Relaxed structures: ZnWO4

A uniaxial stress strained ZnWO4 along [100]. Positive strain is tensile. The atoms and the rest of the lattice relaxed, so that the only stress is the imposed one.

ZnWO4 (P2/c), -1.5% uniaxial strain along [100], relaxed in PBEsol (VASP):
{"group": "P2/c", "cell": {"a": 4.601, "b": 5.751, "c": 4.946, "beta": 90.53}, "sites": [["O", "4g", 0.2196, 0.1056, 0.4338], ["O", "4g", 0.2583, 0.3756, 0.9025], ["W", "2e", 0, 0.1781, 0.75], ["Zn", "2f", 0.5, 0.3264, 0.25]]}

ZnWO4 (P2/c), -1.5% uniaxial strain along [100], relaxed in LDA (SIESTA):
{"group": "P2/c", "cell": {"a": 4.548, "b": 5.677, "c": 4.892, "beta": 90.3}, "sites": [["O", "4g", 0.2215, 0.1033, 0.434], ["O", "4g", 0.2588, 0.3804, 0.9032], ["W", "2e", 0, 0.1811, 0.75], ["Zn", "2f", 0.5, 0.3246, 0.25]]}

ZnWO4 (P2/c), -0.75% uniaxial strain along [100], relaxed in PBEsol (VASP):
{"group": "P2/c", "cell": {"a": 4.636, "b": 5.734, "c": 4.937, "beta": 90.57}, "sites": [["O", "4g", 0.2184, 0.1058, 0.4337], ["O", "4g", 0.2582, 0.376, 0.9025], ["W", "2e", 0, 0.179, 0.75], ["Zn", "2f", 0.5, 0.3252, 0.25]]}

ZnWO4 (P2/c), -0.75% uniaxial strain along [100], relaxed in LDA (SIESTA):
{"group": "P2/c", "cell": {"a": 4.583, "b": 5.659, "c": 4.882, "beta": 90.33}, "sites": [["O", "4g", 0.2202, 0.1035, 0.4339], ["O", "4g", 0.2588, 0.3808, 0.9031], ["W", "2e", 0, 0.1821, 0.75], ["Zn", "2f", 0.5, 0.3233, 0.25]]}

ZnWO4 (P2/c), +0.75% uniaxial strain along [100], relaxed in PBEsol (VASP):
{"group": "P2/c", "cell": {"a": 4.706, "b": 5.701, "c": 4.917, "beta": 90.64}, "sites": [["O", "4g", 0.2159, 0.1061, 0.4336], ["O", "4g", 0.2578, 0.3766, 0.9026], ["W", "2e", 0, 0.1807, 0.75], ["Zn", "2f", 0.5, 0.3229, 0.25]]}

ZnWO4 (P2/c), +0.75% uniaxial strain along [100], relaxed in LDA (SIESTA):
{"group": "P2/c", "cell": {"a": 4.652, "b": 5.623, "c": 4.862, "beta": 90.41}, "sites": [["O", "4g", 0.2177, 0.1038, 0.4338], ["O", "4g", 0.2586, 0.3817, 0.9031], ["W", "2e", 0, 0.1841, 0.75], ["Zn", "2f", 0.5, 0.3207, 0.25]]}

ZnWO4 (P2/c), +1.5% uniaxial strain along [100], relaxed in PBEsol (VASP):
{"group": "P2/c", "cell": {"a": 4.741, "b": 5.685, "c": 4.908, "beta": 90.68}, "sites": [["O", "4g", 0.2147, 0.1063, 0.4335], ["O", "4g", 0.2576, 0.3769, 0.9027], ["W", "2e", 0, 0.1816, 0.75], ["Zn", "2f", 0.5, 0.3217, 0.25]]}

ZnWO4 (P2/c), +1.5% uniaxial strain along [100], relaxed in LDA (SIESTA):
{"group": "P2/c", "cell": {"a": 4.686, "b": 5.606, "c": 4.852, "beta": 90.45}, "sites": [["O", "4g", 0.2164, 0.104, 0.4337], ["O", "4g", 0.2585, 0.382, 0.9031], ["W", "2e", 0, 0.185, 0.75], ["Zn", "2f", 0.5, 0.3195, 0.25]]}

ZnWO4 (P2/c), +1.5% uniaxial strain along [100], other dimensions held, relaxed in PBEsol (VASP):
{"group": "P2/c", "cell": {"a": 4.741, "b": 5.717, "c": 4.927, "beta": 90.62}, "sites": [["O", "4g", 0.2143, 0.1065, 0.4336], ["O", "4g", 0.2574, 0.3754, 0.9021], ["W", "2e", 0, 0.1807, 0.75], ["Zn", "2f", 0.5, 0.3221, 0.25]]}

ZnWO4 (P2/c), +1.5% uniaxial strain along [100], other dimensions held, relaxed in LDA (SIESTA):
{"group": "P2/c", "cell": {"a": 4.687, "b": 5.641, "c": 4.873, "beta": 90.37}, "sites": [["O", "4g", 0.216, 0.1043, 0.4336], ["O", "4g", 0.2584, 0.3803, 0.9023], ["W", "2e", 0, 0.184, 0.75], ["Zn", "2f", 0.5, 0.3203, 0.25]]}
